Monoclinic Ga8Se3S5 from first principles

Ga8Se3S5 was modelled from GaSe (P63/mmc) by replacing 62.5% of the Se by S in an ordered pattern.

Method
Structure relaxed by rev-vdW-DF2 in the program VASP. Also run on that structure: G0W0@PBEsol (VASP).

Computing times, on virtual CPUs of a shared Intel Xeon server
Method | k-points | One run
rev-vdW-DF2 (VASP) | 7×7×7 | 3.6 min on 16 CPUs
r2SCAN+D3(BJ) (VASP) | 7×7×7 | 6.6 min on 12 CPUs
HSE06+D3(BJ) (VASP) | 4×4×4 | 66 min on 16 CPUs
G0W0@PBEsol (VASP) | 3×3×3 | 14 min on 16 CPUs
One run is the wall time to compute the 16-atom cell from scratch, at fixed geometry with those k-points, plus any analysis of its bands, orbitals and charges, which differs between methods.

The G0W0@PBEsol k-mesh misses a band edge, which was reached by a step of 0.26 eV along the rev-vdW-DF2 bands. The formation energy's elemental references include the S8 molecule.

Structure
The crystal is monoclinic (Cm). Its primitive cell in POSCAR format:
Ga8Se3S5
1.0
1.8366 3.181 0
5.5015 -3.1763 -0.0204
-3.6262 -0.0271 -15.7798
Ga S Se
8 5 3
Direct
0.4152 0.751 0.8305
0.9151 0.251 0.8301
0.0853 0.7533 0.1707
0.5857 0.2458 0.1714
0.163 0.8219 0.3259
0.6633 0.3276 0.3266
0.3376 0.6792 0.6752
0.8374 0.1727 0.6747
0.1966 0.5249 0.3933
0.304 0.976 0.6079
0.4487 0.117 0.8974
0.9488 0.6171 0.8977
0.5518 0.8841 0.1035
0.7023 0.0282 0.4047
0.7984 0.4723 0.5969
0.0468 0.3779 0.0935

Stability
At 0 K, the machine-learned potential PET-OMat-S+D3(BJ) finds no imaginary vibration in a supercell of 64 atoms. Its rev-vdW-DF2 energy of mixing from GaSe and GaS in the P63/mmc structure is +6 meV/atom.

Properties
Property | Method and value
Band gap (eV) | rev-vdW-DF2 gives 1.18, G0W0@PBEsol gives 2.00
Formation energy (eV/atom) | rev-vdW-DF2 gives −0.669
Volume per atom (Å³) | rev-vdW-DF2 gives 23.03

In rev-vdW-DF2 the gap is direct in this ordered cell; the valence edge is mainly S p and Se p.